Relaxed structures: BaAgNiAl5

A uniaxial stress strained BaAgNiAl5 along [010]. Positive strain is tensile. Indices refer to the conventional cell of the ordered crystal (C2/m). The atoms and the rest of the lattice relaxed, so that the only stress is the imposed one.

BaAgNiAl5 (C2/m), -1.5% uniaxial strain along [010], relaxed in r2SCAN (VASP):
{"group": "C2/m", "cell": {"a": 8.396, "b": 10.06, "c": 8.361, "beta": 119.23}, "sites": [["Ag", "4g", 0, 0.2563, 0], ["Al", "2b", 0, 0.5, 0], ["Al", "2d", 0, 0.5, 0.5], ["Al", "8j", 0.1746, 0.35, 0.8216], ["Al", "8j", 0.1938, 0.3372, 0.3577], ["Ba", "4i", 0.0111, 0, 0.7493], ["Ni", "4h", 0, 0.272, 0.5]]}

BaAgNiAl5 (C2/m), -1.5% uniaxial strain along [010], relaxed in PBEsol (VASP):
{"group": "C2/m", "cell": {"a": 8.358, "b": 9.985, "c": 8.311, "beta": 119.26}, "sites": [["Ag", "4g", 0, 0.2554, 0], ["Al", "2b", 0, 0.5, 0], ["Al", "2d", 0, 0.5, 0.5], ["Al", "8j", 0.1764, 0.3498, 0.8235], ["Al", "8j", 0.1955, 0.3399, 0.3585], ["Ba", "4i", 0.0107, 0, 0.7492], ["Ni", "4h", 0, 0.2705, 0.5]]}

BaAgNiAl5 (C2/m), -0.75% uniaxial strain along [010], relaxed in r2SCAN (VASP):
{"group": "C2/m", "cell": {"a": 8.381, "b": 10.136, "c": 8.354, "beta": 119.25}, "sites": [["Ag", "4g", 0, 0.2572, 0], ["Al", "2b", 0, 0.5, 0], ["Al", "2d", 0, 0.5, 0.5], ["Al", "8j", 0.1747, 0.3499, 0.8217], ["Al", "8j", 0.1942, 0.3364, 0.3577], ["Ba", "4i", 0.0109, 0, 0.7495], ["Ni", "4h", 0, 0.2731, 0.5]]}

BaAgNiAl5 (C2/m), -0.75% uniaxial strain along [010], relaxed in PBEsol (VASP):
{"group": "C2/m", "cell": {"a": 8.341, "b": 10.062, "c": 8.304, "beta": 119.28}, "sites": [["Ag", "4g", 0, 0.2564, 0], ["Al", "2b", 0, 0.5, 0], ["Al", "2d", 0, 0.5, 0.5], ["Al", "8j", 0.1766, 0.3498, 0.8236], ["Al", "8j", 0.1959, 0.3393, 0.3586], ["Ba", "4i", 0.0105, 0, 0.7495], ["Ni", "4h", 0, 0.2716, 0.5]]}

BaAgNiAl5 (C2/m), +0.75% uniaxial strain along [010], relaxed in r2SCAN (VASP):
{"group": "C2/m", "cell": {"a": 8.349, "b": 10.289, "c": 8.344, "beta": 119.28}, "sites": [["Ag", "4g", 0, 0.259, 0], ["Al", "2b", 0, 0.5, 0], ["Al", "2d", 0, 0.5, 0.5], ["Al", "8j", 0.175, 0.3498, 0.8218], ["Al", "8j", 0.195, 0.3346, 0.3578], ["Ba", "4i", 0.0103, 0, 0.7497], ["Ni", "4h", 0, 0.2753, 0.5]]}

BaAgNiAl5 (C2/m), +0.75% uniaxial strain along [010], relaxed in PBEsol (VASP):
{"group": "C2/m", "cell": {"a": 8.307, "b": 10.214, "c": 8.293, "beta": 119.32}, "sites": [["Ag", "4g", 0, 0.2584, 0], ["Al", "2b", 0, 0.5, 0], ["Al", "2d", 0, 0.5, 0.5], ["Al", "8j", 0.177, 0.3497, 0.8237], ["Al", "8j", 0.1968, 0.338, 0.3589], ["Ba", "4i", 0.01, 0, 0.75], ["Ni", "4h", 0, 0.2739, 0.5]]}

BaAgNiAl5 (C2/m), +1.5% uniaxial strain along [010], relaxed in r2SCAN (VASP):
{"group": "C2/m", "cell": {"a": 8.333, "b": 10.366, "c": 8.341, "beta": 119.29}, "sites": [["Ag", "4g", 0, 0.2598, 0], ["Al", "2b", 0, 0.5, 0], ["Al", "2d", 0, 0.5, 0.5], ["Al", "8j", 0.1752, 0.3498, 0.8219], ["Al", "8j", 0.1954, 0.3336, 0.3578], ["Ba", "4i", 0.0101, 0, 0.7498], ["Ni", "4h", 0, 0.2764, 0.5]]}

BaAgNiAl5 (C2/m), +1.5% uniaxial strain along [010], relaxed in PBEsol (VASP):
{"group": "C2/m", "cell": {"a": 8.29, "b": 10.29, "c": 8.288, "beta": 119.34}, "sites": [["Ag", "4g", 0, 0.2593, 0], ["Al", "2b", 0, 0.5, 0], ["Al", "2d", 0, 0.5, 0.5], ["Al", "8j", 0.1772, 0.3497, 0.8238], ["Al", "8j", 0.1973, 0.3372, 0.359], ["Ba", "4i", 0.0097, 0, 0.7502], ["Ni", "4h", 0, 0.275, 0.5]]}

BaAgNiAl5 (C2/m), +1.5% uniaxial strain along [010], other dimensions held, relaxed in r2SCAN (VASP):
{"group": "C2/m", "cell": {"a": 8.365, "b": 10.366, "c": 8.35, "beta": 119.26}, "sites": [["Ag", "4g", 0, 0.2596, 0], ["Al", "2b", 0, 0.5, 0], ["Al", "2d", 0, 0.5, 0.5], ["Al", "8j", 0.175, 0.3494, 0.8218], ["Al", "8j", 0.195, 0.3335, 0.3576], ["Ba", "4i", 0.0102, 0, 0.7498], ["Ni", "4h", 0, 0.2762, 0.5]]}

BaAgNiAl5 (C2/m), +1.5% uniaxial strain along [010], other dimensions held, relaxed in PBEsol (VASP):
{"group": "C2/m", "cell": {"a": 8.324, "b": 10.29, "c": 8.298, "beta": 119.3}, "sites": [["Ag", "4g", 0, 0.259, 0], ["Al", "2b", 0, 0.5, 0], ["Al", "2d", 0, 0.5, 0.5], ["Al", "8j", 0.177, 0.3493, 0.8237], ["Al", "8j", 0.1969, 0.337, 0.3588], ["Ba", "4i", 0.0099, 0, 0.7501], ["Ni", "4h", 0, 0.2748, 0.5]]}
